Relaxed structures: AuPS2

In AuPS2, every S atom was replaced by O, Se or Te. Each began in the structure of AuPS2, and the atoms and the lattice relaxed within its symmetry.

AuPS2 (Pm), relaxed in r2SCAN+D3(BJ) (VASP):
{"group": "Pm", "cell": {"a": 5.297, "b": 3.216, "c": 5.521, "beta": 112.09}, "sites": [["Au", "1a", 0.9957, 0, 0.0001], ["P", "1a", 0.1295, 0, 0.6565], ["S", "1a", 0.8058, 0, 0.3207], ["S", "1b", 0.4035, 0.5, 0.6619]]}

AuPS2 (Pm), relaxed in rev-vdW-DF2 (VASP):
{"group": "Pm", "cell": {"a": 5.276, "b": 3.233, "c": 5.553, "beta": 112.25}, "sites": [["Au", "1a", 0.9947, 0, 0.0018], ["P", "1a", 0.1305, 0, 0.6573], ["S", "1a", 0.7999, 0, 0.3199], ["S", "1b", 0.4093, 0.5, 0.6602]]}

AuPO2 (Pm), relaxed in rev-vdW-DF2 (VASP):
{"group": "Pm", "cell": {"a": 4.283, "b": 2.764, "c": 5.278, "beta": 101.81}, "sites": [["Au", "1a", 0.9881, 0, 0.0155], ["O", "1a", 0.8696, 0, 0.3839], ["O", "1b", 0.3493, 0.5, 0.6102], ["P", "1a", 0.1273, 0, 0.6295]]}

AuPSe2 (Pm), relaxed in rev-vdW-DF2 (VASP):
{"group": "Pm", "cell": {"a": 5.354, "b": 3.463, "c": 5.736, "beta": 112.45}, "sites": [["Au", "1a", 0.9913, 0, 0.9951], ["P", "1a", 0.1339, 0, 0.6664], ["Se", "1a", 0.7781, 0, 0.3088], ["Se", "1b", 0.431, 0.5, 0.6688]]}

AuPTe2 (Pm), unstable to distortion according to a learned potential, relaxed in rev-vdW-DF2 (VASP) (doubtful: two programs disagree under rev-vdW-DF2):
{"group": "Pm", "cell": {"a": 5.608, "b": 3.541, "c": 6.133, "beta": 113.89}, "sites": [["Au", "1a", 0.9833, 0, 0.9871], ["P", "1a", 0.1377, 0, 0.6885], ["Te", "1a", 0.7513, 0, 0.2878], ["Te", "1b", 0.462, 0.5, 0.6756]]}

AuPSe2 (Pm), held on the lattice of AuPS2, relaxed in r2SCAN+D3(BJ) (VASP):
{"group": "Pm", "cell": {"a": 5.298, "b": 3.216, "c": 5.52, "beta": 112.08}, "sites": [["Au", "1a", 0.999, 0, 0.0065], ["P", "1a", 0.1366, 0, 0.6688], ["Se", "1a", 0.7707, 0, 0.3167], ["Se", "1b", 0.4281, 0.5, 0.6471]]}

AuPSe2 (Pm), held on the lattice of AuPS2, relaxed in rev-vdW-DF2 (VASP):
{"group": "Pm", "cell": {"a": 5.275, "b": 3.234, "c": 5.553, "beta": 112.26}, "sites": [["Au", "1a", 0.9979, 0, 0.0098], ["P", "1a", 0.1402, 0, 0.6728], ["Se", "1a", 0.7604, 0, 0.3155], ["Se", "1b", 0.4358, 0.5, 0.641]]}
